Relaxed structures: NaLiSiH6

One point defect at a time was put into NaLiSiH6: H vacancy; Na-on-Li antisite; Li-on-Si antisite. The perfect cell has 72 atoms. Its lattice was held, and the atoms relaxed.

A neutral H vacancy in NaLiSiH6 (P312), 72-atom cell, spin-polarized, relaxed in r2SCAN:
71
Lattice="9.305 0 0 -4.6525 8.0583 0 0 0 9.3305" pbc="T T T"
H 2.892 0.172 1.4
H 7.575 0.19 1.397
H 5.657 1.388 1.439
H 0.999 1.457 1.359
H 7.647 2.451 1.417
H 0.612 4.231 1.429
H 5.258 4.194 1.438
H -1.304 5.415 1.406
H 3.333 5.377 1.433
H 0.684 6.486 1.423
H 5.324 6.454 1.393
H 3.014 2.426 1.459
Si 6.975 1.334 2.335
Si 2.29 1.357 2.327
Li -0.033 2.7 2.331
Si -0.008 5.381 2.339
Si 4.647 5.361 2.338
Li -2.328 6.698 2.283
Li 2.325 6.709 2.33
Li 4.67 2.671 2.407
H 8.286 1.373 3.235
H 5.958 5.437 3.247
H -0.716 6.483 3.246
H 3.961 6.48 3.243
H 6.375 0.179 3.253
H 3.583 1.356 3.297
H 1.587 2.441 3.281
H 6.298 2.434 3.276
H -0.622 4.229 3.255
H 4.053 4.223 3.286
H 1.288 5.434 3.267
Na 0.081 0.012 4.619
Na -2.33 4.048 4.671
Na 2.316 4.04 4.676
Na 0.02 8.039 4.668
H 2.935 0.194 6.058
H 7.62 0.203 6.06
H 1.032 1.41 6.06
H 5.69 1.387 6.069
H 3.032 2.45 6.071
H 7.676 2.462 6.076
H 0.623 4.227 6.096
H 5.271 4.218 6.086
H -1.293 5.416 6.088
H 3.355 5.412 6.086
H 0.7 6.48 6.087
H 5.348 6.475 6.073
Si 2.331 1.348 6.982
Si 6.994 1.344 6.985
Li 0.004 2.692 6.995
Li 4.662 2.682 6.993
Si 0.008 5.378 7.009
Si 4.66 5.371 7.001
Li -2.321 6.72 6.993
Li 2.345 6.722 6.987
H 1.709 0.199 7.892
H 6.386 0.188 7.9
H 3.632 1.381 7.907
H 8.292 1.394 7.907
H 6.293 2.441 7.912
H 1.645 2.453 7.904
H -0.6 4.227 7.931
H 4.05 4.221 7.927
H 1.312 5.435 7.927
H 5.965 5.421 7.914
H -0.686 6.484 7.92
H 3.972 6.48 7.916
Na 0.01 0.011 9.327
Na 4.678 0 9.319
Na 2.297 4.016 9.321
Na 6.964 4.025 9.325

A neutral H vacancy in NaLiSiH6 (P312), 72-atom cell, spin-polarized, relaxed in PBEsol:
71
Lattice="9.2772 0 0 -4.6386 8.0343 0 0 0 9.3836" pbc="T T T"
H 0.987 1.488 1.34
H 2.868 0.157 1.411
H 7.559 0.165 1.394
H 7.63 2.449 1.416
H 0.629 4.212 1.446
H 5.251 4.151 1.449
H 3.306 5.344 1.441
H -1.312 5.394 1.413
H 5.315 6.433 1.389
H 0.686 6.488 1.434
H 5.622 1.371 1.466
H 3.032 2.434 1.465
Si 6.966 1.319 2.35
Si 2.281 1.375 2.325
Li -0.039 2.704 2.339
Li -2.325 6.659 2.288
Li 2.321 6.681 2.339
Li 4.678 2.66 2.449
Si 4.634 5.336 2.351
Si -0.006 5.37 2.36
H 8.303 1.359 3.241
H 6.373 0.155 3.285
H 3.565 1.347 3.329
H 6.296 2.428 3.312
H 1.575 2.464 3.291
H -0.619 4.207 3.288
H 4.042 4.194 3.32
H 1.297 5.433 3.301
H 5.961 5.415 3.263
H -0.733 6.481 3.271
H 3.947 6.473 3.259
Na 0.053 0.005 4.663
Na -2.32 4.042 4.703
Na 2.307 4.04 4.708
Na 0.031 8.012 4.697
H 2.925 0.175 6.071
H 7.6 0.187 6.098
H 1.009 1.412 6.076
H 5.656 1.384 6.101
H 3.032 2.451 6.084
H 7.66 2.467 6.106
H 0.629 4.202 6.133
H 5.256 4.195 6.114
H -1.308 5.4 6.124
H 3.327 5.402 6.119
H 0.703 6.474 6.122
H 5.339 6.473 6.107
Si 2.323 1.343 7.006
Si 6.969 1.343 7.027
Li 0.002 2.684 7.034
Li 4.643 2.675 7.026
Si 4.643 5.357 7.042
Li -2.315 6.701 7.032
Li 2.335 6.703 7.032
Si 0.006 5.362 7.053
H 1.691 0.189 7.93
H 3.637 1.371 7.941
H 1.636 2.462 7.937
H 6.356 0.175 7.95
H 8.279 1.395 7.958
H 6.259 2.449 7.96
H -0.602 4.199 7.987
H 4.026 4.193 7.974
H 1.322 5.425 7.979
H 5.96 5.407 7.964
H -0.697 6.477 7.972
H 3.95 6.474 7.968
Na 0.01 0.014 9.376
Na 4.668 0.004 9.367
Na 2.278 4.007 9.363
Na 6.943 4.012 9.375

A neutral Na-on-Li antisite in NaLiSiH6 (P312), 72-atom cell, relaxed in r2SCAN:
{"group": "P312", "cell": {"a": 9.305, "c": 9.331}, "sites": [["H", "6l", 0.029, 0.1898, 0.5986], ["H", "6l", 0.029, 0.3381, 0.4014], ["H", "6l", 0.0366, 0.2135, 0.1], ["H", "6l", 0.0378, 0.3522, 0.8973], ["H", "6l", 0.1604, 0.4697, 0.5981], ["H", "6l", 0.1671, 0.4863, 0.0958], ["H", "6l", 0.5295, 0.1908, 0.0983], ["H", "6l", 0.5298, 0.1904, 0.5982], ["Li", "1b", 0, 0, 0.5], ["Li", "3j", 0.5008, 0.0016, 0], ["Li", "3k", 0.0004, 0.5002, 0.5], ["Na", "1a", 0, 0, 0], ["Na", "2h", "1/3", "2/3", 0.2533], ["Na", "6l", 0.3369, 0.1655, 0.75], ["Si", "1e", "2/3", "1/3", 0], ["Si", "1f", "2/3", "1/3", 0.5], ["Si", "3j", 0.1755, 0.351, 0], ["Si", "3k", 0.1663, 0.3326, 0.5]]}

A neutral Na-on-Li antisite in NaLiSiH6 (P312), 72-atom cell, relaxed in PBEsol:
{"group": "P312", "cell": {"a": 9.277, "c": 9.384}, "sites": [["H", "6l", 0.0272, 0.1878, 0.5989], ["H", "6l", 0.0272, 0.3379, 0.401], ["H", "6l", 0.0354, 0.214, 0.1001], ["H", "6l", 0.0378, 0.354, 0.8957], ["H", "6l", 0.1601, 0.4711, 0.5984], ["H", "6l", 0.1675, 0.4902, 0.0953], ["H", "6l", 0.5278, 0.1892, 0.0987], ["H", "6l", 0.5282, 0.1886, 0.5985], ["Li", "1b", 0, 0, 0.5], ["Li", "3j", 0.5012, 0.0024, 0], ["Li", "3k", 0.0004, 0.5002, 0.5], ["Na", "1a", 0, 0, 0], ["Na", "2h", "1/3", "2/3", 0.2541], ["Na", "6l", 0.337, 0.1649, 0.7501], ["Si", "1e", "2/3", "1/3", 0], ["Si", "1f", "2/3", "1/3", 0.5], ["Si", "3j", 0.1765, 0.353, 0], ["Si", "3k", 0.1662, 0.3324, 0.5]]}

A neutral Li-on-Si antisite in NaLiSiH6 (P312), 72-atom cell, spin-polarized, relaxed in r2SCAN (doubtful: the result may have an error that comes from the set-up or the analysis):
{"group": "P312", "cell": {"a": 9.305, "c": 9.331}, "sites": [["H", "6l", 0.0015, 0.3554, 0.9122], ["H", "6l", 0.1428, 0.0074, 0.6002], ["H", "6l", 0.1442, 0.5061, 0.5983], ["H", "6l", 0.1507, 0.5157, 0.105], ["H", "6l", 0.1877, 0.0932, 0.9542], ["H", "6l", 0.3642, 0.0064, 0.3992], ["H", "6l", 0.4904, 0.1345, 0.598], ["H", "6l", 0.5057, 0.1302, 0.1082], ["Li", "1a", 0, 0, 0], ["Li", "1c", "1/3", "2/3", 0], ["Li", "1d", "1/3", "2/3", 0.5], ["Li", "3j", 0.4074, 0.2037, 0], ["Li", "3k", 0.3314, 0.1657, 0.5], ["Na", "2i", "2/3", "1/3", 0.2702], ["Na", "6l", 0.1654, 0.3325, 0.7437], ["Si", "1b", 0, 0, 0.5], ["Si", "3j", 0.0129, 0.5064, 0], ["Si", "3k", 0.0016, 0.5008, 0.5]]}

A neutral Li-on-Si antisite in NaLiSiH6 (P312), 72-atom cell, spin-polarized, relaxed in PBEsol (doubtful: the result may have an error that comes from the set-up or the analysis):
{"group": "P312", "cell": {"a": 9.277, "c": 9.384}, "sites": [["H", "6l", 0.1438, 0.5018, 0.5988], ["H", "6l", 0.1447, 0.0077, 0.5989], ["H", "6l", 0.147, 0.5009, 0.0962], ["H", "6l", 0.1724, 0.0793, 0.8917], ["H", "6l", 0.3622, 0.0061, 0.3993], ["H", "6l", 0.3683, 0.0071, 0.8972], ["H", "6l", 0.4916, 0.1354, 0.1009], ["H", "6l", 0.4933, 0.1384, 0.5977], ["Li", "1a", 0, 0, 0], ["Li", "1c", "1/3", "2/3", 0], ["Li", "1d", "1/3", "2/3", 0.5], ["Li", "3j", 0.3563, 0.1782, 0], ["Li", "3k", 0.3356, 0.1678, 0.5], ["Na", "2i", "2/3", "1/3", 0.2573], ["Na", "6l", 0.1441, 0.3067, 0.2423], ["Si", "1b", 0, 0, 0.5], ["Si", "3j", 0.0046, 0.5023, 0], ["Si", "3k", 0.0021, 0.501, 0.5]]}
